Relaxed structures: ZrInSn

In ZrInSn, every Zr atom was replaced by Ti, Nb or Hf. Each began in the structure of ZrInSn, and the atoms and the lattice relaxed within its symmetry.

ZrInSn (Cmcm), relaxed in r2SCAN+SOC:
{"group": "Cmcm", "cell": {"a": 4.167, "b": 15.58, "c": 4.195}, "sites": [["In", "4c", 0, 0.2464, 0.25], ["Sn", "4c", 0, 0.4291, 0.75], ["Zr", "4c", 0, 0.0922, 0.75]]}

ZrInSn (Cmcm), relaxed in HSE06:
{"group": "Cmcm", "cell": {"a": 4.17, "b": 15.479, "c": 4.187}, "sites": [["In", "4c", 0, 0.2455, 0.25], ["Sn", "4c", 0, 0.4285, 0.75], ["Zr", "4c", 0, 0.0908, 0.75]]}

ZrInSn (Cmcm), relaxed in HSE12s:
{"group": "Cmcm", "cell": {"a": 4.173, "b": 15.481, "c": 4.187}, "sites": [["In", "4c", 0, 0.2457, 0.25], ["Sn", "4c", 0, 0.4285, 0.75], ["Zr", "4c", 0, 0.0907, 0.75]]}

TiInSn (Cmcm), relaxed in r2SCAN+SOC:
{"group": "Cmcm", "cell": {"a": 4.073, "b": 14.879, "c": 4.095}, "sites": [["In", "4c", 0, 0.2465, 0.25], ["Sn", "4c", 0, 0.428, 0.75], ["Ti", "4c", 0, 0.0884, 0.75]]}

TiInSn (Cmcm), relaxed in HSE06:
{"group": "Cmcm", "cell": {"a": 4.088, "b": 14.819, "c": 4.066}, "sites": [["In", "4c", 0, 0.2446, 0.75], ["Sn", "4c", 0, 0.4273, 0.25], ["Ti", "4c", 0, 0.0867, 0.25]]}

TiInSn (Cmcm), relaxed in HSE12s:
{"group": "Cmcm", "cell": {"a": 4.102, "b": 14.783, "c": 4.056}, "sites": [["In", "4c", 0, 0.2443, 0.75], ["Sn", "4c", 0, 0.427, 0.25], ["Ti", "4c", 0, 0.086, 0.25]]}

NbInSn (Cmcm), relaxed in PBEsol:
{"group": "Cmcm", "cell": {"a": 3.957, "b": 15.096, "c": 4.077}, "sites": [["In", "4c", 0, 0.2508, 0.25], ["Nb", "4c", 0, 0.0967, 0.75], ["Sn", "4c", 0, 0.4299, 0.75]]}

NbInSn (Cmcm), relaxed in r2SCAN+SOC:
{"group": "Cmcm", "cell": {"a": 3.987, "b": 15.275, "c": 4.094}, "sites": [["In", "4c", 0, 0.251, 0.25], ["Nb", "4c", 0, 0.0976, 0.75], ["Sn", "4c", 0, 0.4304, 0.75]]}

NbInSn (Cmcm), relaxed in HSE06:
{"group": "Cmcm", "cell": {"a": 3.98, "b": 15.212, "c": 4.075}, "sites": [["In", "4c", 0, 0.2514, 0.25], ["Nb", "4c", 0, 0.0974, 0.75], ["Sn", "4c", 0, 0.43, 0.75]]}

NbInSn (Cmcm), relaxed in HSE12s:
{"group": "Cmcm", "cell": {"a": 3.976, "b": 15.183, "c": 4.077}, "sites": [["In", "4c", 0, 0.2513, 0.25], ["Nb", "4c", 0, 0.0972, 0.75], ["Sn", "4c", 0, 0.43, 0.75]]}

HfInSn (Cmcm), relaxed in r2SCAN+SOC:
{"group": "Cmcm", "cell": {"a": 4.148, "b": 15.394, "c": 4.174}, "sites": [["Hf", "4c", 0, 0.0912, 0.75], ["In", "4c", 0, 0.2466, 0.25], ["Sn", "4c", 0, 0.4282, 0.75]]}

HfInSn (Cmcm), relaxed in HSE06:
{"group": "Cmcm", "cell": {"a": 4.152, "b": 15.387, "c": 4.185}, "sites": [["Hf", "4c", 0, 0.0904, 0.75], ["In", "4c", 0, 0.2459, 0.25], ["Sn", "4c", 0, 0.4278, 0.75]]}

HfInSn (Cmcm), relaxed in HSE12s:
{"group": "Cmcm", "cell": {"a": 4.155, "b": 15.392, "c": 4.187}, "sites": [["Hf", "4c", 0, 0.0904, 0.75], ["In", "4c", 0, 0.246, 0.25], ["Sn", "4c", 0, 0.4278, 0.75]]}

NbInSn (Cmcm), held on the lattice of ZrInSn, relaxed in r2SCAN:
{"group": "Cmcm", "cell": {"a": 4.17, "b": 15.574, "c": 4.197}, "sites": [["In", "4c", 0, 0.2516, 0.25], ["Nb", "4c", 0, 0.0976, 0.75], ["Sn", "4c", 0, 0.4304, 0.75]]}

NbInSn (Cmcm), held on the lattice of ZrInSn, relaxed in PBEsol:
{"group": "Cmcm", "cell": {"a": 4.135, "b": 15.369, "c": 4.166}, "sites": [["In", "4c", 0, 0.2515, 0.25], ["Nb", "4c", 0, 0.0964, 0.75], ["Sn", "4c", 0, 0.4298, 0.75]]}

NbInSn (Cmcm), held on the lattice of ZrInSn, relaxed in r2SCAN+SOC:
{"group": "Cmcm", "cell": {"a": 4.167, "b": 15.58, "c": 4.195}, "sites": [["In", "4c", 0, 0.2516, 0.25], ["Nb", "4c", 0, 0.0977, 0.75], ["Sn", "4c", 0, 0.4304, 0.75]]}

NbInSn (Cmcm), held on the lattice of ZrInSn, relaxed in HSE06:
{"group": "Cmcm", "cell": {"a": 4.171, "b": 15.477, "c": 4.187}, "sites": [["In", "4c", 0, 0.252, 0.25], ["Nb", "4c", 0, 0.0973, 0.75], ["Sn", "4c", 0, 0.4299, 0.75]]}

NbInSn (Cmcm), held on the lattice of ZrInSn, relaxed in HSE12s:
{"group": "Cmcm", "cell": {"a": 4.173, "b": 15.479, "c": 4.186}, "sites": [["In", "4c", 0, 0.252, 0.25], ["Nb", "4c", 0, 0.0972, 0.75], ["Sn", "4c", 0, 0.4299, 0.75]]}
